In2GaP3 (C2/m)

This crystal was modelled from In2GaSb3 (C2/m; itself made from InSb by substitution) by replacing Sb by P.

Method
We optimised the atoms and lattice with plane-wave PBEsol in VASP, keeping the symmetry. For comparison we relaxed it with the machine-learned potential PET-OMat-S.

Computing times, on virtual CPUs of a shared Intel Xeon server
Method | k-points | One run
PBEsol (VASP) | 8×8×2 | 2.7 min on 2 CPUs
HSE06 (VASP) | 8×8×2 | 22 min on 16 CPUs
PET-OMat-S | n/a | under 1 s on 1 CPU
One run is the wall time to compute the 12-atom cell from scratch, at fixed geometry with those k-points, plus any analysis of its bands, orbitals and charges, which differs between methods. HSE06 (VASP) takes its exact exchange from every second k-point along each axis.

A machine-learned potential finds that this structure, once disturbed, distorts and gains at least 8 meV per atom. The formation energy's elemental references include orthorhombic P. Optical values are for the mean permittivity over polarisations, from direct transitions, broadened by 0.1 eV or more, and lack excitons, local fields and phonons. They have a k-mesh of their own (12×12×4), which can leave them a few per cent off. Free electrons have Gaussian fillings of 0.2 eV here, and an assumed damping of 0.1 eV. In tests on known metals, the reflectance of orange or red light was typically 5 points off, but up to 30 in coloured ones such as copper and gold. In tests on known crystals, the index and extinction at 193 nm were typically 0.1 off, and at times 0.6.

Structure
The crystal is monoclinic (C2/m). Its primitive cell in extended XYZ format, in Å:
12
Lattice="2.7917 -2.6565 -0.0773 2.7917 2.6565 -0.0773 -0.4258 0 16.0446" pbc="T T T"
Ga 2.716 0 6.626
Ga 2.441 0 9.264
In 0.252 0 4.266
In 4.906 0 11.624
In 2.406 0 14.42
In 2.752 0 1.47
P 3.02 0 4.101
P 2.137 0 11.789
P 5.136 0 6.804
P 5.18 0 14.775
P 0.021 0 9.086
P -0.023 0 1.115

Properties
Property | Method and value
Formation energy (eV/atom) | PBEsol gives −0.033, PET-OMat-S gives −0.013
Volume per atom (Å³) | PBEsol gives 19.82, PET-OMat-S gives 21.04
Reflectance at 589 nm (%) | PBEsol gives 50.7
Refractive index at 589 nm | PBEsol gives 4.12
Extinction coefficient at 193 nm | PBEsol gives 2.30

It has no band gap in PBEsol. It has none in HSE06 either. GAM in the program VASP has no result, as its relaxation didn't settle in 14 steps. r2SCAN in the program VASP has no result, as its relaxation didn't settle in 14 steps.

Stability
At 0 K, PET-OMat-S finds it unstable, with imaginary vibration at the zone centre (down to 28i cm⁻¹).